Relaxed structures: BaBiO3

In BaBiO3, every Bi atom was replaced by Sn or Pb. Each began in the structure of BaBiO3, and the atoms and the lattice relaxed within its symmetry.

BaBiO3 (C2/m), relaxed in PBE (VASP):
{"group": "C2/m", "cell": {"a": 10.74, "b": 6.216, "c": 6.262, "beta": 125.25}, "sites": [["Ba", "4i", 0.2488, 0, 0.7397], ["Bi", "2a", 0, 0, 0], ["Bi", "2d", 0, 0.5, 0.5], ["O", "4i", 0.2406, 0.5, 0.8206], ["O", "8j", 0.0448, 0.2562, 0.305]]}

BaSnO3 (Imma), relaxed in PBE (VASP):
{"group": "Imma", "cell": {"a": 5.91, "b": 8.358, "c": 5.91}, "sites": [["Ba", "4e", 0, 0.25, 0], ["O", "4e", 0, 0.25, 0.5019], ["O", "8g", 0.25, 0.0009, 0.25], ["Sn", "4b", 0, 0, 0.5]]}

BaSnO3 (started in Imma), relaxed in vdW-DF2 (SIESTA):
{"group": "C2/m", "cell": {"a": 10.532, "b": 6.068, "c": 6.121, "beta": 125.52}, "sites": [["Ba", "4i", 0.25, 0, 0.7478], ["O", "4i", 0.25, 0, 0.2004], ["O", "8j", 0.0269, 0.25, 0.2769], ["Sn", "2a", 0, 0, 0], ["Sn", "2d", 0, 0.5, 0.5]]}

BaPbO3 (Imma), relaxed in PBE (VASP):
{"group": "Imma", "cell": {"a": 6.12, "b": 8.655, "c": 6.202}, "sites": [["Ba", "4e", 0, 0.25, 0.492], ["O", "4e", 0, 0.25, 0.9242], ["O", "8g", 0.25, 0.0441, 0.25], ["Pb", "4a", 0, 0, 0]]}

BaPbO3 (started in Imma), relaxed in vdW-DF2 (SIESTA):
{"group": "C2/m", "cell": {"a": 10.999, "b": 6.278, "c": 6.406, "beta": 125.59}, "sites": [["Ba", "4i", 0.2499, 0, 0.7406], ["O", "4i", 0.25, 0, 0.1647], ["O", "8j", 0.0518, 0.25, 0.3018], ["Pb", "2a", 0, 0, 0], ["Pb", "2d", 0, 0.5, 0.5]]}

BaSnO3 (C2/m), held on the lattice of BaBiO3, relaxed in PBE (VASP):
{"group": "C2/m", "cell": {"a": 10.74, "b": 6.216, "c": 6.262, "beta": 125.25}, "sites": [["Ba", "4i", 0.2494, 0, 0.7461], ["O", "4i", 0.2487, 0, 0.208], ["O", "8j", 0.0224, 0.2504, 0.2733], ["Sn", "2a", 0, 0, 0], ["Sn", "2d", 0, 0.5, 0.5]]}

BaSnO3 (C2/m), held on the lattice of BaBiO3, relaxed in vdW-DF2 (SIESTA):
{"group": "C2/m", "cell": {"a": 11.024, "b": 6.356, "c": 6.442, "beta": 125.23}, "sites": [["Ba", "4i", 0.2491, 0, 0.7433], ["O", "4i", 0.248, 0, 0.1883], ["O", "8j", 0.0345, 0.2505, 0.2859], ["Sn", "2a", 0, 0, 0], ["Sn", "2d", 0, 0.5, 0.5]]}
